Relaxed structures: Fe5Co2PdNi2

A uniaxial stress strained Fe5Co2PdNi2 along [001]. Positive strain is tensile. Indices refer to the conventional cell of the ordered crystal (P4/mmm). The atoms and the rest of the lattice relaxed, so that the only stress is the imposed one.

Fe5Co2PdNi2 (P4/mmm), spin-polarized, unstable to distortion according to a learned potential, relaxed in PBE (VASP):
{"group": "P4/mmm", "cell": {"a": 2.975, "c": 13.553}, "sites": [["Co", "2h", 0.5, 0.5, 0.2116], ["Fe", "1b", 0, 0, 0.5], ["Fe", "2g", 0, 0, 0.1184], ["Fe", "2g", 0, 0, 0.3099], ["Ni", "2h", 0.5, 0.5, 0.4056], ["Pd", "1c", 0.5, 0.5, 0]]}

Fe5Co2PdNi2 (P4/mmm), -1.5% uniaxial strain along [001], spin-polarized, relaxed in PBE (VASP):
{"group": "P4/mmm", "cell": {"a": 2.993, "c": 13.35}, "sites": [["Co", "2h", 0.5, 0.5, 0.2108], ["Fe", "1b", 0, 0, 0.5], ["Fe", "2g", 0, 0, 0.1176], ["Fe", "2g", 0, 0, 0.3093], ["Ni", "2h", 0.5, 0.5, 0.4052], ["Pd", "1c", 0.5, 0.5, 0]]}

Fe5Co2PdNi2 (P4/mmm), -0.75% uniaxial strain along [001], spin-polarized, relaxed in PBE (VASP):
{"group": "P4/mmm", "cell": {"a": 2.984, "c": 13.452}, "sites": [["Co", "2h", 0.5, 0.5, 0.2112], ["Fe", "1b", 0, 0, 0.5], ["Fe", "2g", 0, 0, 0.118], ["Fe", "2g", 0, 0, 0.3096], ["Ni", "2h", 0.5, 0.5, 0.4054], ["Pd", "1c", 0.5, 0.5, 0]]}

Fe5Co2PdNi2 (P4/mmm), +0.75% uniaxial strain along [001], spin-polarized, relaxed in PBE (VASP):
{"group": "P4/mmm", "cell": {"a": 2.966, "c": 13.655}, "sites": [["Co", "2h", 0.5, 0.5, 0.212], ["Fe", "1b", 0, 0, 0.5], ["Fe", "2g", 0, 0, 0.1186], ["Fe", "2g", 0, 0, 0.3101], ["Ni", "2h", 0.5, 0.5, 0.4057], ["Pd", "1c", 0.5, 0.5, 0]]}

Fe5Co2PdNi2 (P4/mmm), +1.5% uniaxial strain along [001], spin-polarized, relaxed in PBE (VASP):
{"group": "P4/mmm", "cell": {"a": 2.956, "c": 13.757}, "sites": [["Co", "2h", 0.5, 0.5, 0.2123], ["Fe", "1b", 0, 0, 0.5], ["Fe", "2g", 0, 0, 0.1188], ["Fe", "2g", 0, 0, 0.3102], ["Ni", "2h", 0.5, 0.5, 0.4059], ["Pd", "1c", 0.5, 0.5, 0]]}

Fe5Co2PdNi2 (P4/mmm), +1.5% uniaxial strain along [001], other dimensions held, spin-polarized, relaxed in PBE (VASP):
{"group": "P4/mmm", "cell": {"a": 2.975, "c": 13.757}, "sites": [["Co", "2h", 0.5, 0.5, 0.2122], ["Fe", "1b", 0, 0, 0.5], ["Fe", "2g", 0, 0, 0.1188], ["Fe", "2g", 0, 0, 0.3102], ["Ni", "2h", 0.5, 0.5, 0.4059], ["Pd", "1c", 0.5, 0.5, 0]]}
